Relaxed structures: ZrTi3S8

The Ti and Zr atoms of ZrTi3S8 were arranged in different patterns on the sites that they share. All patterns used one cell of 24 atoms with 8 of these sites, and the atoms and the lattice relaxed.

ZrTi3S8 (R-3m), relaxed in HSE06+D3 (VASP):
{"group": "R-3m", "cell": {"a": 6.926, "c": 18.154}, "sites": [["S", "6c", 0, 0, 0.2573], ["S", "18h", 0.0142, 0.5071, 0.2552], ["Ti", "9e", 0, 0.5, 0], ["Zr", "3a", 0, 0, 0]]}

ZrTi3S8 (C2/m), relaxed in HSE06+D3 (VASP):
{"group": "C2/m", "cell": {"a": 11.995, "b": 6.925, "c": 6.386, "beta": 108.7}, "sites": [["S", "4i", 0.1278, 0, 0.772], ["S", "4i", 0.1337, 0.5, 0.7654], ["S", "8j", 0.1269, 0.2393, 0.2345], ["Ti", "2a", 0, 0, 0], ["Ti", "4e", 0.25, 0.25, 0], ["Zr", "2b", 0, 0.5, 0]]}

ZrTi3S8 (C2/m), relaxed in rVV10 (our DFT code):
{"group": "C2/m", "cell": {"a": 12.181, "b": 7.032, "c": 6.258, "beta": 109.14}, "sites": [["S", "4i", 0.1268, 0, 0.7635], ["S", "4i", 0.1323, 0.5, 0.7567], ["S", "8j", 0.1276, 0.2399, 0.2432], ["Ti", "2a", 0, 0, 0], ["Ti", "4e", 0.25, 0.25, 0], ["Zr", "2b", 0, 0.5, 0]]}

ZrTi3S8 (C2/m), relaxed in r2SCAN+D3(BJ) (our DFT code):
{"group": "C2/m", "cell": {"a": 12.054, "b": 6.959, "c": 6.235, "beta": 108.95}, "sites": [["S", "4i", 0.1273, 0, 0.7658], ["S", "4i", 0.133, 0.5, 0.759], ["S", "8j", 0.1272, 0.2397, 0.2408], ["Ti", "2a", 0, 0, 0], ["Ti", "4e", 0.25, 0.25, 0], ["Zr", "2b", 0, 0.5, 0]]}

ZrTi3S8 (P2/m), relaxed in HSE06+D3 (VASP):
{"group": "P2/m", "cell": {"a": 6.0, "b": 3.463, "c": 12.252, "beta": 99.0}, "sites": [["S", "2m", 0.1305, 0, 0.3867], ["S", "2m", 0.3846, 0, 0.1177], ["S", "2n", 0.1424, 0.5, 0.8786], ["S", "2n", 0.3695, 0.5, 0.6133], ["Ti", "1e", 0.5, 0.5, 0], ["Ti", "1f", 0, 0.5, 0.5], ["Ti", "1g", 0.5, 0, 0.5], ["Zr", "1a", 0, 0, 0]]}

ZrTi3S8 (P2/m), relaxed in rVV10 (our DFT code):
{"group": "P2/m", "cell": {"a": 6.093, "b": 3.516, "c": 11.991, "beta": 99.52}, "sites": [["S", "2m", 0.1285, 0, 0.3824], ["S", "2m", 0.3859, 0, 0.122], ["S", "2n", 0.1394, 0.5, 0.8742], ["S", "2n", 0.3717, 0.5, 0.6176], ["Ti", "1e", 0.5, 0.5, 0], ["Ti", "1f", 0, 0.5, 0.5], ["Ti", "1g", 0.5, 0, 0.5], ["Zr", "1a", 0, 0, 0]]}

ZrTi3S8 (P2/m), relaxed in r2SCAN+D3(BJ) (our DFT code):
{"group": "P2/m", "cell": {"a": 6.03, "b": 3.48, "c": 11.963, "beta": 99.57}, "sites": [["S", "2m", 0.1283, 0, 0.3835], ["S", "2m", 0.3863, 0, 0.1209], ["S", "2n", 0.1395, 0.5, 0.8754], ["S", "2n", 0.3718, 0.5, 0.6164], ["Ti", "1e", 0.5, 0.5, 0], ["Ti", "1f", 0, 0.5, 0.5], ["Ti", "1g", 0.5, 0, 0.5], ["Zr", "1a", 0, 0, 0]]}
